Relaxed structures: NbVWSi6

In NbVWSi6, every Nb atom was replaced by Ti, Zr or Hf. Each began in the structure of NbVWSi6, and the atoms and the lattice relaxed within its symmetry.

NbVWSi6 (Fmm2), relaxed in r2SCAN (our DFT code):
{"group": "Fmm2", "cell": {"a": 4.541, "b": 7.917, "c": 13.59}, "sites": [["Nb", "4a", 0, 0, 0.9995], ["Si", "8c", 0, 0.1653, 0.1696], ["Si", "8c", 0, 0.1657, 0.4981], ["Si", "8c", 0, 0.1671, 0.8323], ["V", "4a", 0, 0, 0.3331], ["W", "4a", 0, 0, 0.6674]]}

NbVWSi6 (Fmm2), relaxed in LDA (VASP):
{"group": "Fmm2", "cell": {"a": 4.512, "b": 7.895, "c": 13.504}, "sites": [["Nb", "4a", 0, 0, 0.9995], ["Si", "8c", 0, 0.1651, 0.1696], ["Si", "8c", 0, 0.1654, 0.498], ["Si", "8c", 0, 0.1669, 0.8324], ["V", "4a", 0, 0, 0.333], ["W", "4a", 0, 0, 0.6674]]}

NbVWSi6 (Fmm2), relaxed in r2SCAN+SOC (our DFT code):
{"group": "Fmm2", "cell": {"a": 4.541, "b": 7.914, "c": 13.59}, "sites": [["Nb", "4a", 0, 0, 0.9995], ["Si", "8c", 0, 0.1653, 0.1696], ["Si", "8c", 0, 0.1657, 0.4981], ["Si", "8c", 0, 0.1671, 0.8324], ["V", "4a", 0, 0, 0.333], ["W", "4a", 0, 0, 0.6674]]}

TiVWSi6 (Fmm2), relaxed in PBEsol (our DFT code):
{"group": "Fmm2", "cell": {"a": 4.491, "b": 7.899, "c": 13.448}, "sites": [["Si", "8c", 0, 0.1653, 0.1693], ["Si", "8c", 0, 0.1664, 0.8326], ["Si", "8c", 0, 0.1667, 0.4982], ["Ti", "4a", 0, 0, 0.9991], ["V", "4a", 0, 0, 0.3348], ["W", "4a", 0, 0, 0.6659]]}

TiVWSi6 (Fmm2), relaxed in LDA (VASP):
{"group": "Fmm2", "cell": {"a": 4.473, "b": 7.866, "c": 13.394}, "sites": [["Si", "8c", 0, 0.165, 0.1693], ["Si", "8c", 0, 0.1661, 0.8327], ["Si", "8c", 0, 0.1664, 0.4981], ["Ti", "4a", 0, 0, 0.9991], ["V", "4a", 0, 0, 0.3348], ["W", "4a", 0, 0, 0.6659]]}

ZrVWSi6 (Fmm2), relaxed in PBEsol (our DFT code):
{"group": "Fmm2", "cell": {"a": 4.58, "b": 8.076, "c": 13.668}, "sites": [["Si", "8c", 0, 0.1659, 0.1725], ["Si", "8c", 0, 0.1669, 0.4985], ["Si", "8c", 0, 0.1679, 0.8292], ["V", "4a", 0, 0, 0.3343], ["W", "4a", 0, 0, 0.6664], ["Zr", "4a", 0, 0, 0.999]]}

ZrVWSi6 (Fmm2), relaxed in LDA (VASP):
{"group": "Fmm2", "cell": {"a": 4.565, "b": 8.043, "c": 13.617}, "sites": [["Si", "8c", 0, 0.1655, 0.1727], ["Si", "8c", 0, 0.1665, 0.4983], ["Si", "8c", 0, 0.1675, 0.8291], ["V", "4a", 0, 0, 0.3343], ["W", "4a", 0, 0, 0.6664], ["Zr", "4a", 0, 0, 0.999]]}

HfVWSi6 (Fmm2), relaxed in PBEsol (our DFT code):
{"group": "Fmm2", "cell": {"a": 4.569, "b": 8.037, "c": 13.628}, "sites": [["Hf", "4a", 0, 0, 0.9991], ["Si", "8c", 0, 0.1659, 0.1722], ["Si", "8c", 0, 0.167, 0.4984], ["Si", "8c", 0, 0.1677, 0.8296], ["V", "4a", 0, 0, 0.3346], ["W", "4a", 0, 0, 0.666]]}

HfVWSi6 (Fmm2), relaxed in LDA (VASP):
{"group": "Fmm2", "cell": {"a": 4.553, "b": 8.005, "c": 13.577}, "sites": [["Hf", "4a", 0, 0, 0.9991], ["Si", "8c", 0, 0.1655, 0.1724], ["Si", "8c", 0, 0.1666, 0.4982], ["Si", "8c", 0, 0.1674, 0.8295], ["V", "4a", 0, 0, 0.3346], ["W", "4a", 0, 0, 0.666]]}

HfVWSi6 (Fmm2), relaxed in r2SCAN+SOC (our DFT code):
{"group": "Fmm2", "cell": {"a": 4.588, "b": 8.029, "c": 13.675}, "sites": [["Hf", "4a", 0, 0, 0.9992], ["Si", "8c", 0, 0.1659, 0.1727], ["Si", "8c", 0, 0.1668, 0.4983], ["Si", "8c", 0, 0.1679, 0.8292], ["V", "4a", 0, 0, 0.3348], ["W", "4a", 0, 0, 0.6658]]}
